Computed properties of Zr3Ta2C5 (C2/m)

The starting structure is that of ZrC (Fm-3m), with 2/5 of the Zr replaced by Ta in one ordered arrangement.

How was it computed?
We optimised the atoms and lattice with plane-wave r2SCAN in our DFT code, keeping the symmetry. For comparison we relaxed it with PBEsol (our DFT code) and the machine-learned potential MACE-MPA-0.

Computing times, on virtual CPUs of a shared Intel Xeon server
Method | k-points | One run
r2SCAN (our DFT code) | 9×9×9 | 2.2 min on 2 CPUs
r2SCAN (VASP) | 9×9×9 | not given
PBEsol (our DFT code) | 9×9×9 | 2.4 min on 1 CPU
r2SCAN+SOC (our DFT code) | 9×9×9 | 2.3 min on 4 CPUs
TM (VASP) | 9×9×9 | not given
HSE06 (our DFT code) | 9×9×9 | 99 s on 12 CPUs
HSEsol (our DFT code) | 9×9×9 | 93 s on 12 CPUs
MACE-MPA-0 | n/a | under 1 s on 1 CPU
One run is the wall time to compute the 10-atom cell from scratch, at fixed geometry with those k-points, plus any analysis of its bands, orbitals and charges, which differs between methods.

The formation energy's elemental references include diamond-cubic C. The density of states is a broadened average over interpolated bands, and can be 20% or more from the value at the Fermi level itself.

Where are the atoms?
The crystal is monoclinic (C2/m). Its primitive cell in JSON:
{"lattice_angstrom": [[0.0, -3.2481, 0.0], [5.409, 1.6241, -0.0013], [1.4735, 1.6241, 6.9327]], "species": ["C", "C", "C", "C", "C", "Zr", "Zr", "Zr", "Ta", "Ta"], "fractional": [[0.2947, 0.8849, 0.7046], [0.1084, 0.3133, 0.9035], [0.8916, 0.6867, 0.0965], [0.7053, 0.1151, 0.2954], [0.5, 0.5, 0.5], [0.9004, 0.1985, 0.6023], [0.5, 0.0, 0.0], [0.0996, 0.8015, 0.3977], [0.6988, 0.598, 0.7996], [0.3012, 0.402, 0.2004]]}

What does the calculation predict?
Method | Formation energy (eV/atom) | Volume per atom (Å³) | Bulk modulus (GPa) | Density of states at E_F (states/eV per atom)
r2SCAN | −0.977 | 12.18 | n/a | 0.23
PBEsol | −0.876 | 11.92 | 279 | 0.24
MACE-MPA-0 | −0.834 | 12.23 | 319 | n/a

It has no band gap in r2SCAN, and the states at the Fermi level are mainly Zr d, C p and Ta d. It has none in HSE06 or HSEsol either.

What is known of its stability?
At 0 K, PBEsol finds no imaginary vibration at the zone centre.